Relaxed structures: Ge2STe

Biaxial strain was applied to Ge2STe in the (001) plane. Positive strain is tensile. Indices refer to the conventional cell of the ordered crystal (Cm). The atoms and the rest of the lattice relaxed, so that the only stress is the imposed one.

Ge2STe (Cm), relaxed in WC (GPAW):
{"group": "Cm", "cell": {"a": 7.111, "b": 3.982, "c": 6.807, "beta": 109.34}, "sites": [["Ge", "2a", 0.012, 0, 0.026], ["Ge", "2a", 0.4973, 0, 0.4717], ["S", "2a", 0.2071, 0.5, 0.2393], ["Te", "2a", 0.2206, 0, 0.7419]]}

Ge2STe (Cm), relaxed in r2SCAN (our DFT code) (doubtful: it relaxed to a cell whose proportions differ from the given one's by over 8%):
{"group": "Cm", "cell": {"a": 7.795, "b": 3.989, "c": 6.767, "beta": 107.97}, "sites": [["Ge", "2a", 0.016, 0.5, 0.4801], ["Ge", "2a", 0.0222, 0, 0.0273], ["S", "2a", 0.1861, 0.5, 0.2317], ["Te", "2a", 0.2127, 0, 0.7399]]}

Ge2STe (Cm), relaxed in HSE06 (our DFT code):
{"group": "Cm", "cell": {"a": 7.623, "b": 3.987, "c": 6.792, "beta": 108.21}, "sites": [["Ge", "2a", 0.0125, 0.5, 0.4781], ["Ge", "2a", 0.0205, 0, 0.0273], ["S", "2a", 0.1902, 0.5, 0.2334], ["Te", "2a", 0.2138, 0, 0.7403]]}

Ge2STe (Cm), relaxed in LDA (CP2K):
{"group": "Cm", "cell": {"a": 7.134, "b": 3.958, "c": 6.739, "beta": 109.26}, "sites": [["Ge", "2a", 0.0003, 0.5, 0.4717], ["Ge", "2a", 0.0144, 0, 0.027], ["S", "2a", 0.2037, 0.5, 0.2388], ["Te", "2a", 0.2186, 0, 0.7414]]}

Ge2STe (Cm), -1% biaxial strain in the (001) plane, relaxed in PBEsol (our DFT code):
{"group": "Cm", "cell": {"a": 7.058, "b": 3.941, "c": 6.839, "beta": 108.94}, "sites": [["Ge", "2a", 0.0116, 0, 0.0267], ["Ge", "2a", 0.4968, 0, 0.4725], ["S", "2a", 0.2077, 0.5, 0.2385], ["Te", "2a", 0.221, 0, 0.7413]]}

Ge2STe (Cm), -1% biaxial strain in the (001) plane, relaxed in WC (GPAW):
{"group": "Cm", "cell": {"a": 7.037, "b": 3.942, "c": 6.847, "beta": 108.95}, "sites": [["Ge", "2a", 0.0109, 0, 0.0266], ["Ge", "2a", 0.4956, 0, 0.4729], ["S", "2a", 0.209, 0.5, 0.2384], ["Te", "2a", 0.2214, 0, 0.7411]]}

Ge2STe (Cm), -1% biaxial strain in the (001) plane, relaxed in r2SCAN (our DFT code) (doubtful: it relaxed to a cell whose proportions differ from the given one's by over 8%):
{"group": "Cm", "cell": {"a": 7.718, "b": 3.949, "c": 6.81, "beta": 107.55}, "sites": [["Ge", "2a", 0.0151, 0.5, 0.4812], ["Ge", "2a", 0.0214, 0, 0.0273], ["S", "2a", 0.187, 0.5, 0.2312], ["Te", "2a", 0.2135, 0, 0.7393]]}

Ge2STe (Cm), -1% biaxial strain in the (001) plane, relaxed in HSE06 (our DFT code):
{"group": "Cm", "cell": {"a": 7.549, "b": 3.948, "c": 6.836, "beta": 107.82}, "sites": [["Ge", "2a", 0.0114, 0.5, 0.4791], ["Ge", "2a", 0.0197, 0, 0.0275], ["S", "2a", 0.1914, 0.5, 0.2328], ["Te", "2a", 0.2146, 0, 0.7396]]}

Ge2STe (Cm), -1% biaxial strain in the (001) plane, relaxed in LDA (CP2K):
{"group": "Cm", "cell": {"a": 7.062, "b": 3.919, "c": 6.778, "beta": 108.93}, "sites": [["Ge", "2a", 0.0135, 0, 0.0274], ["Ge", "2a", 0.4988, 0, 0.4727], ["S", "2a", 0.2054, 0.5, 0.2382], ["Te", "2a", 0.2193, 0, 0.7408]]}

Ge2STe (Cm), -0.5% biaxial strain in the (001) plane, relaxed in PBEsol (our DFT code):
{"group": "Cm", "cell": {"a": 7.094, "b": 3.961, "c": 6.82, "beta": 109.12}, "sites": [["Ge", "2a", 0.0122, 0, 0.0266], ["Ge", "2a", 0.4976, 0, 0.4721], ["S", "2a", 0.2067, 0.5, 0.2388], ["Te", "2a", 0.2206, 0, 0.7416]]}

Ge2STe (Cm), -0.5% biaxial strain in the (001) plane, relaxed in WC (GPAW):
{"group": "Cm", "cell": {"a": 7.072, "b": 3.962, "c": 6.827, "beta": 109.13}, "sites": [["Ge", "2a", 0.0114, 0, 0.0262], ["Ge", "2a", 0.4965, 0, 0.4723], ["S", "2a", 0.2081, 0.5, 0.2389], ["Te", "2a", 0.221, 0, 0.7415]]}

Ge2STe (Cm), -0.5% biaxial strain in the (001) plane, relaxed in r2SCAN (our DFT code) (doubtful: it relaxed to a cell whose proportions differ from the given one's by over 8%):
{"group": "Cm", "cell": {"a": 7.757, "b": 3.969, "c": 6.789, "beta": 107.77}, "sites": [["Ge", "2a", 0.0154, 0.5, 0.4807], ["Ge", "2a", 0.0217, 0, 0.0272], ["S", "2a", 0.1866, 0.5, 0.2314], ["Te", "2a", 0.2133, 0, 0.7397]]}

Ge2STe (Cm), -0.5% biaxial strain in the (001) plane, relaxed in HSE06 (our DFT code):
{"group": "Cm", "cell": {"a": 7.587, "b": 3.967, "c": 6.813, "beta": 108.01}, "sites": [["Ge", "2a", 0.012, 0.5, 0.4786], ["Ge", "2a", 0.0201, 0, 0.0273], ["S", "2a", 0.1908, 0.5, 0.2331], ["Te", "2a", 0.2142, 0, 0.74]]}

Ge2STe (Cm), -0.5% biaxial strain in the (001) plane, relaxed in LDA (CP2K):
{"group": "Cm", "cell": {"a": 7.098, "b": 3.939, "c": 6.758, "beta": 109.09}, "sites": [["Ge", "2a", 0.0139, 0, 0.0271], ["Ge", "2a", 0.4996, 0, 0.4722], ["S", "2a", 0.2045, 0.5, 0.2385], ["Te", "2a", 0.219, 0, 0.7411]]}

Ge2STe (Cm), +0.5% biaxial strain in the (001) plane, relaxed in PBEsol (our DFT code):
{"group": "Cm", "cell": {"a": 7.165, "b": 4.001, "c": 6.781, "beta": 109.48}, "sites": [["Ge", "2a", 0.0133, 0, 0.0263], ["Ge", "2a", 0.4992, 0, 0.4714], ["S", "2a", 0.2049, 0.5, 0.2392], ["Te", "2a", 0.2197, 0, 0.7421]]}

Ge2STe (Cm), +0.5% biaxial strain in the (001) plane, relaxed in WC (GPAW):
{"group": "Cm", "cell": {"a": 7.143, "b": 4.002, "c": 6.788, "beta": 109.51}, "sites": [["Ge", "2a", 0.0125, 0, 0.0259], ["Ge", "2a", 0.4981, 0, 0.4714], ["S", "2a", 0.2062, 0.5, 0.2395], ["Te", "2a", 0.2201, 0, 0.7421]]}

Ge2STe (Cm), +0.5% biaxial strain in the (001) plane, relaxed in r2SCAN (our DFT code) (doubtful: it relaxed to a cell whose proportions differ from the given one's by over 8%):
{"group": "Cm", "cell": {"a": 7.835, "b": 4.009, "c": 6.746, "beta": 108.17}, "sites": [["Ge", "2a", 0.0164, 0.5, 0.4796], ["Ge", "2a", 0.0226, 0, 0.0272], ["S", "2a", 0.1857, 0.5, 0.2319], ["Te", "2a", 0.2123, 0, 0.7402]]}

Ge2STe (Cm), +0.5% biaxial strain in the (001) plane, relaxed in HSE06 (our DFT code):
{"group": "Cm", "cell": {"a": 7.663, "b": 4.007, "c": 6.771, "beta": 108.4}, "sites": [["Ge", "2a", 0.0131, 0.5, 0.4777], ["Ge", "2a", 0.0209, 0, 0.0273], ["S", "2a", 0.1896, 0.5, 0.2335], ["Te", "2a", 0.2134, 0, 0.7405]]}

Ge2STe (Cm), +0.5% biaxial strain in the (001) plane, relaxed in LDA (CP2K):
{"group": "Cm", "cell": {"a": 7.169, "b": 3.978, "c": 6.719, "beta": 109.44}, "sites": [["Ge", "2a", 0.0011, 0.5, 0.4713], ["Ge", "2a", 0.0149, 0, 0.0269], ["S", "2a", 0.2029, 0.5, 0.2391], ["Te", "2a", 0.2181, 0, 0.7417]]}

Ge2STe (Cm), +1% biaxial strain in the (001) plane, relaxed in PBEsol (our DFT code) (doubtful):
{"group": "Cm", "cell": {"a": 7.201, "b": 4.021, "c": 6.762, "beta": 109.66}, "sites": [["Ge", "2a", 0, 0.5, 0.4711], ["Ge", "2a", 0.0138, 0, 0.0263], ["S", "2a", 0.204, 0.5, 0.2393], ["Te", "2a", 0.2192, 0, 0.7423]]}

Ge2STe (Cm), +1% biaxial strain in the (001) plane, relaxed in WC (GPAW):
{"group": "Cm", "cell": {"a": 7.179, "b": 4.021, "c": 6.768, "beta": 109.69}, "sites": [["Ge", "2a", 0.0131, 0, 0.0259], ["Ge", "2a", 0.4989, 0, 0.4711], ["S", "2a", 0.2053, 0.5, 0.2396], ["Te", "2a", 0.2197, 0, 0.7423]]}

Ge2STe (Cm), +1% biaxial strain in the (001) plane, relaxed in r2SCAN (our DFT code) (doubtful: it relaxed to a cell whose proportions differ from the given one's by over 8%):
{"group": "Cm", "cell": {"a": 7.873, "b": 4.029, "c": 6.724, "beta": 108.41}, "sites": [["Ge", "2a", 0.0168, 0.5, 0.4791], ["Ge", "2a", 0.0231, 0, 0.0273], ["S", "2a", 0.1853, 0.5, 0.2321], ["Te", "2a", 0.2119, 0, 0.7405]]}

Ge2STe (Cm), +1% biaxial strain in the (001) plane, relaxed in HSE06 (our DFT code):
{"group": "Cm", "cell": {"a": 7.701, "b": 4.027, "c": 6.749, "beta": 108.6}, "sites": [["Ge", "2a", 0.0136, 0.5, 0.4773], ["Ge", "2a", 0.0214, 0, 0.0273], ["S", "2a", 0.1891, 0.5, 0.2337], ["Te", "2a", 0.213, 0, 0.7408]]}

Ge2STe (Cm), +1% biaxial strain in the (001) plane, relaxed in LDA (CP2K):
{"group": "Cm", "cell": {"a": 7.205, "b": 3.998, "c": 6.7, "beta": 109.61}, "sites": [["Ge", "2a", 0.0018, 0.5, 0.4709], ["Ge", "2a", 0.0153, 0, 0.0269], ["S", "2a", 0.2021, 0.5, 0.2392], ["Te", "2a", 0.2177, 0, 0.7419]]}

Ge2STe (Cm), +1% biaxial strain in the (001) plane, other dimensions held, relaxed in PBEsol (our DFT code):
{"group": "Cm", "cell": {"a": 7.201, "b": 4.021, "c": 6.808, "beta": 109.47}, "sites": [["Ge", "2a", 0.0007, 0.5, 0.4719], ["Ge", "2a", 0.014, 0, 0.0263], ["S", "2a", 0.2033, 0.5, 0.2388], ["Te", "2a", 0.219, 0, 0.742]]}

Ge2STe (Cm), +1% biaxial strain in the (001) plane, other dimensions held, relaxed in WC (GPAW):
{"group": "Cm", "cell": {"a": 7.179, "b": 4.021, "c": 6.815, "beta": 109.48}, "sites": [["Ge", "2a", 0.0133, 0, 0.026], ["Ge", "2a", 0.4997, 0, 0.472], ["S", "2a", 0.2046, 0.5, 0.239], ["Te", "2a", 0.2194, 0, 0.742]]}

Ge2STe (Cm), +1% biaxial strain in the (001) plane, other dimensions held, relaxed in r2SCAN (our DFT code) (doubtful: it relaxed to a cell whose proportions differ from the given one's by over 8%):
{"group": "Cm", "cell": {"a": 7.874, "b": 4.029, "c": 6.774, "beta": 108.17}, "sites": [["Ge", "2a", 0.0176, 0.5, 0.48], ["Ge", "2a", 0.0231, 0, 0.0273], ["S", "2a", 0.1845, 0.5, 0.2316], ["Te", "2a", 0.2118, 0, 0.7401]]}

Ge2STe (Cm), +1% biaxial strain in the (001) plane, other dimensions held, relaxed in HSE06 (our DFT code):
{"group": "Cm", "cell": {"a": 7.701, "b": 4.027, "c": 6.799, "beta": 108.4}, "sites": [["Ge", "2a", 0.0143, 0.5, 0.4782], ["Ge", "2a", 0.0215, 0, 0.0272], ["S", "2a", 0.1883, 0.5, 0.2332], ["Te", "2a", 0.2129, 0, 0.7405]]}

Ge2STe (Cm), +1% biaxial strain in the (001) plane, other dimensions held, relaxed in LDA (CP2K):
{"group": "Cm", "cell": {"a": 7.205, "b": 3.998, "c": 6.747, "beta": 109.45}, "sites": [["Ge", "2a", 0.0024, 0.5, 0.4717], ["Ge", "2a", 0.0155, 0, 0.0268], ["S", "2a", 0.2016, 0.5, 0.2388], ["Te", "2a", 0.2175, 0, 0.7417]]}
